Relaxed structures: GaAl3PAs3

Biaxial strain was applied to GaAl3PAs3 in the (010) plane. Positive strain is tensile. Indices refer to the conventional cell of the ordered crystal (Cm). The atoms and the rest of the lattice relaxed, so that the only stress is the imposed one.

GaAl3PAs3 (Cm), relaxed in r2SCAN+D3(BJ) (our DFT code):
{"group": "Cm", "cell": {"a": 13.129, "b": 3.96, "c": 6.856, "beta": 100.07}, "sites": [["Al", "2a", 0.0046, 0, 0.0011], ["Al", "2a", 0.2478, 0.5, 0.2421], ["Al", "2a", 0.4985, 0, 0.5001], ["As", "2a", 0.1873, 0.5, 0.562], ["As", "2a", 0.4367, 0.5, 0.3096], ["As", "2a", 0.4382, 0, 0.8153], ["Ga", "2a", 0.249, 0, 0.7566], ["P", "2a", 0.1879, 0, 0.0631]]}

GaAl3PAs3 (Cm), relaxed in vdW-DF2 (SIESTA):
{"group": "Cm", "cell": {"a": 13.642, "b": 4.115, "c": 7.131, "beta": 100.06}, "sites": [["Al", "2a", 0.0023, 0.5, 0.5008], ["Al", "2a", 0.2524, 0, 0.7592], ["Al", "2a", 0.4945, 0.5, 0.9979], ["As", "2a", 0.0597, 0.5, 0.1837], ["As", "2a", 0.0637, 0, 0.691], ["As", "2a", 0.3139, 0, 0.4409], ["Ga", "2a", 0.2509, 0.5, 0.2426], ["P", "2a", 0.3126, 0.5, 0.9339]]}

GaAl3PAs3 (Cm), -0.5% biaxial strain in the (010) plane, relaxed in r2SCAN (our DFT code):
{"group": "Cm", "cell": {"a": 13.122, "b": 3.99, "c": 6.853, "beta": 100.06}, "sites": [["Al", "2a", 0.0045, 0, 0.0007], ["Al", "2a", 0.2476, 0.5, 0.2417], ["Al", "2a", 0.4983, 0, 0.4996], ["As", "2a", 0.1874, 0.5, 0.5623], ["As", "2a", 0.4368, 0.5, 0.3101], ["As", "2a", 0.4384, 0, 0.8158], ["Ga", "2a", 0.2489, 0, 0.7562], ["P", "2a", 0.188, 0, 0.0635]]}

GaAl3PAs3 (Cm), -0.5% biaxial strain in the (010) plane, relaxed in PBEsol (our DFT code):
{"group": "Cm", "cell": {"a": 13.108, "b": 3.987, "c": 6.845, "beta": 100.07}, "sites": [["Al", "2a", 0.0048, 0, 0.0006], ["Al", "2a", 0.2475, 0.5, 0.2414], ["Al", "2a", 0.4983, 0, 0.4997], ["As", "2a", 0.1875, 0.5, 0.5627], ["As", "2a", 0.4368, 0.5, 0.3099], ["As", "2a", 0.4382, 0, 0.816], ["Ga", "2a", 0.2488, 0, 0.7564], ["P", "2a", 0.1882, 0, 0.0634]]}

GaAl3PAs3 (Cm), -0.5% biaxial strain in the (010) plane, relaxed in vdW-DF2 (SIESTA):
{"group": "Cm", "cell": {"a": 13.574, "b": 4.125, "c": 7.095, "beta": 100.06}, "sites": [["Al", "2a", 0.0024, 0.5, 0.5011], ["Al", "2a", 0.2525, 0, 0.7596], ["Al", "2a", 0.4946, 0.5, 0.9982], ["As", "2a", 0.0596, 0.5, 0.1832], ["As", "2a", 0.0637, 0, 0.6906], ["As", "2a", 0.3138, 0, 0.4407], ["Ga", "2a", 0.251, 0.5, 0.243], ["P", "2a", 0.3125, 0.5, 0.9337]]}

GaAl3PAs3 (Cm), -1% biaxial strain in the (010) plane, relaxed in r2SCAN (our DFT code):
{"group": "Cm", "cell": {"a": 13.056, "b": 4.002, "c": 6.819, "beta": 100.06}, "sites": [["Al", "2a", 0.0044, 0, 0.0003], ["Al", "2a", 0.2475, 0.5, 0.2412], ["Al", "2a", 0.4981, 0, 0.4991], ["As", "2a", 0.1875, 0.5, 0.5627], ["As", "2a", 0.4369, 0.5, 0.3106], ["As", "2a", 0.4386, 0, 0.8163], ["Ga", "2a", 0.2487, 0, 0.7558], ["P", "2a", 0.1882, 0, 0.064]]}

GaAl3PAs3 (Cm), -1% biaxial strain in the (010) plane, relaxed in PBEsol (our DFT code):
{"group": "Cm", "cell": {"a": 13.042, "b": 4.0, "c": 6.811, "beta": 100.07}, "sites": [["Al", "2a", 0.0047, 0, 0.0001], ["Al", "2a", 0.2473, 0.5, 0.2409], ["Al", "2a", 0.4981, 0, 0.4991], ["As", "2a", 0.1877, 0.5, 0.5631], ["As", "2a", 0.4369, 0.5, 0.3104], ["As", "2a", 0.4384, 0, 0.8166], ["Ga", "2a", 0.2486, 0, 0.7559], ["P", "2a", 0.1884, 0, 0.0639]]}

GaAl3PAs3 (Cm), -1% biaxial strain in the (010) plane, relaxed in vdW-DF2 (SIESTA):
{"group": "Cm", "cell": {"a": 13.505, "b": 4.136, "c": 7.059, "beta": 100.06}, "sites": [["Al", "2a", 0.0053, 0, 0.0014], ["Al", "2a", 0.2474, 0.5, 0.24], ["Al", "2a", 0.4974, 0, 0.4986], ["As", "2a", 0.1863, 0.5, 0.5596], ["As", "2a", 0.4364, 0.5, 0.3098], ["As", "2a", 0.4406, 0, 0.8172], ["Ga", "2a", 0.2489, 0, 0.7567], ["P", "2a", 0.1877, 0, 0.0666]]}

GaAl3PAs3 (Cm), -1.5% biaxial strain in the (010) plane, relaxed in r2SCAN (our DFT code):
{"group": "Cm", "cell": {"a": 12.99, "b": 4.014, "c": 6.784, "beta": 100.06}, "sites": [["Al", "2a", 0.0042, 0, 0.9998], ["Al", "2a", 0.2473, 0.5, 0.2407], ["Al", "2a", 0.498, 0, 0.4985], ["As", "2a", 0.1877, 0.5, 0.5631], ["As", "2a", 0.4371, 0.5, 0.3111], ["As", "2a", 0.4388, 0, 0.8168], ["Ga", "2a", 0.2486, 0, 0.7554], ["P", "2a", 0.1884, 0, 0.0645]]}

GaAl3PAs3 (Cm), -1.5% biaxial strain in the (010) plane, relaxed in PBEsol (our DFT code):
{"group": "Cm", "cell": {"a": 12.977, "b": 4.014, "c": 6.776, "beta": 100.07}, "sites": [["Al", "2a", 0.0045, 0, 0.9996], ["Al", "2a", 0.247, 0.5, 0.2403], ["Al", "2a", 0.4979, 0, 0.4985], ["As", "2a", 0.1878, 0.5, 0.5636], ["As", "2a", 0.4371, 0.5, 0.3109], ["As", "2a", 0.4386, 0, 0.8171], ["Ga", "2a", 0.2484, 0, 0.7555], ["P", "2a", 0.1886, 0, 0.0645]]}

GaAl3PAs3 (Cm), -1.5% biaxial strain in the (010) plane, relaxed in r2SCAN+D3(BJ) (our DFT code):
{"group": "Cm", "cell": {"a": 12.932, "b": 3.997, "c": 6.753, "beta": 100.07}, "sites": [["Al", "2a", 0.0042, 0, 0.9998], ["Al", "2a", 0.2472, 0.5, 0.2406], ["Al", "2a", 0.4979, 0, 0.4986], ["As", "2a", 0.1877, 0.5, 0.5631], ["As", "2a", 0.4371, 0.5, 0.3112], ["As", "2a", 0.4388, 0, 0.817], ["Ga", "2a", 0.2485, 0, 0.7553], ["P", "2a", 0.1885, 0, 0.0645]]}

GaAl3PAs3 (Cm), -1.5% biaxial strain in the (010) plane, relaxed in vdW-DF2 (SIESTA):
{"group": "Cm", "cell": {"a": 13.437, "b": 4.146, "c": 7.024, "beta": 100.06}, "sites": [["Al", "2a", 0.0052, 0, 0.001], ["Al", "2a", 0.2472, 0.5, 0.2397], ["Al", "2a", 0.4973, 0, 0.4982], ["As", "2a", 0.1865, 0.5, 0.56], ["As", "2a", 0.4366, 0.5, 0.3102], ["As", "2a", 0.4407, 0, 0.8176], ["Ga", "2a", 0.2487, 0, 0.7564], ["P", "2a", 0.1878, 0, 0.067]]}

GaAl3PAs3 (Cm), -1.5% biaxial strain in the (010) plane, other dimensions held, relaxed in r2SCAN (our DFT code):
{"group": "Cm", "cell": {"a": 12.99, "b": 3.978, "c": 6.784, "beta": 100.06}, "sites": [["Al", "2a", 0.0044, 0, 0.0003], ["Al", "2a", 0.2475, 0.5, 0.2412], ["Al", "2a", 0.4982, 0, 0.4991], ["As", "2a", 0.1875, 0.5, 0.5627], ["As", "2a", 0.4369, 0.5, 0.3105], ["As", "2a", 0.4386, 0, 0.8163], ["Ga", "2a", 0.2487, 0, 0.7558], ["P", "2a", 0.1883, 0, 0.064]]}

GaAl3PAs3 (Cm), -1.5% biaxial strain in the (010) plane, other dimensions held, relaxed in PBEsol (our DFT code):
{"group": "Cm", "cell": {"a": 12.977, "b": 3.974, "c": 6.776, "beta": 100.07}, "sites": [["Al", "2a", 0.0047, 0, 0.0002], ["Al", "2a", 0.2473, 0.5, 0.2409], ["Al", "2a", 0.4981, 0, 0.4992], ["As", "2a", 0.1877, 0.5, 0.563], ["As", "2a", 0.4369, 0.5, 0.3103], ["As", "2a", 0.4383, 0, 0.8165], ["Ga", "2a", 0.2486, 0, 0.7559], ["P", "2a", 0.1885, 0, 0.0639]]}

GaAl3PAs3 (Cm), -1.5% biaxial strain in the (010) plane, other dimensions held, relaxed in vdW-DF2 (SIESTA):
{"group": "Cm", "cell": {"a": 13.437, "b": 4.115, "c": 7.024, "beta": 100.06}, "sites": [["Al", "2a", 0.0053, 0, 0.0014], ["Al", "2a", 0.2474, 0.5, 0.24], ["Al", "2a", 0.4974, 0, 0.4985], ["As", "2a", 0.1864, 0.5, 0.5597], ["As", "2a", 0.4365, 0.5, 0.3098], ["As", "2a", 0.4405, 0, 0.8172], ["Ga", "2a", 0.2488, 0, 0.7567], ["P", "2a", 0.1877, 0, 0.0666]]}
